Tetragonal Mg2KAlTe4 from first principles

Mg2KAlTe4 was modelled from Mg2AgAlTe4 (I-42m) by replacing Ag by Au, then replacing Au by K.

Method
We optimised the atoms and lattice with plane-wave HSE06 in VASP, keeping the symmetry. We then ran G0W0@r2SCAN (VASP) on the result. For comparison we relaxed it with r2SCAN (VASP).

Computing times, on virtual CPUs of a shared AMD EPYC server
Method | k-points | One run
HSE06 (VASP) | 3×3×3 | 4.7 min on 6 CPUs
r2SCAN (VASP) | 5×5×5 | 2.5 min on 2 CPUs
rSCAN (VASP) | 5×5×5 | 6.5 min on 1 CPU
DD-r2SCANH (VASP) | 3×3×3 | 3.9 min on 4 CPUs
G0W0@r2SCAN (VASP) | 3×3×3 | 33 min on 16 CPUs
evGW0@PBEsol (VASP) | 3×3×3 | 33 min on 16 CPUs
One run is the wall time to compute the 8-atom cell from scratch, at fixed geometry with those k-points, plus any analysis of its bands, orbitals and charges, which differs between methods. One run of DD-r2SCANH (VASP) leaves out the run for its permittivity. Semilocal runs correct the energies, forces and stresses of HSE06 (VASP) for a coarse k-mesh, and a single run's time leaves them out.

The cell's proportions changed by 50% as it relaxed. The G0W0@r2SCAN gap is rough, as its basis and k-mesh aren't fully converged. Spin-orbit coupling is left out of the properties listed below, though the crystal holds Te. The HSE06 k-mesh is coarse, which can put its gap about 0.05 eV off.

Structure
data_Mg2KAlTe4
_symmetry_space_group_name_H-M 'I-42m'
_symmetry_Int_Tables_number 121
_cell_length_a 7.236
_cell_length_b 7.236
_cell_length_c 10.677
_cell_angle_alpha 90
_cell_angle_beta 90
_cell_angle_gamma 90
loop_
_atom_site_label
_atom_site_fract_x
_atom_site_fract_y
_atom_site_fract_z
Mg1 0 0.5 0.25
Al1 0 0 0.5
K1 0 0 0
Te1 0.2922 0.2922 0.1407

K has 4 Te at 3.35 Å; Mg has 4 Te at 2.84 Å; Al has 4 Te at 2.60 Å.

Properties
Property | HSE06 | G0W0@r2SCAN | r2SCAN
Band gap (eV) | 2.56 | 3.25 | 2.25
Formation energy (eV/atom) | −0.909 | n/a | −0.933
Volume per atom (Å³) | 34.94 | n/a | 34.44
Harmonic-mean electron mass (m_e) | n/a | n/a | 0.216

In HSE06 the gap is direct; the valence edge is mainly Te p; the conduction edge is mainly Te s and Mg s. The self-consistent evGW0@PBEsol in the program VASP gives a band gap of 3.06 eV.

Stability
At 0 K, the machine-learned potential SevenNet-0 finds a vibration that is very soft or unstable.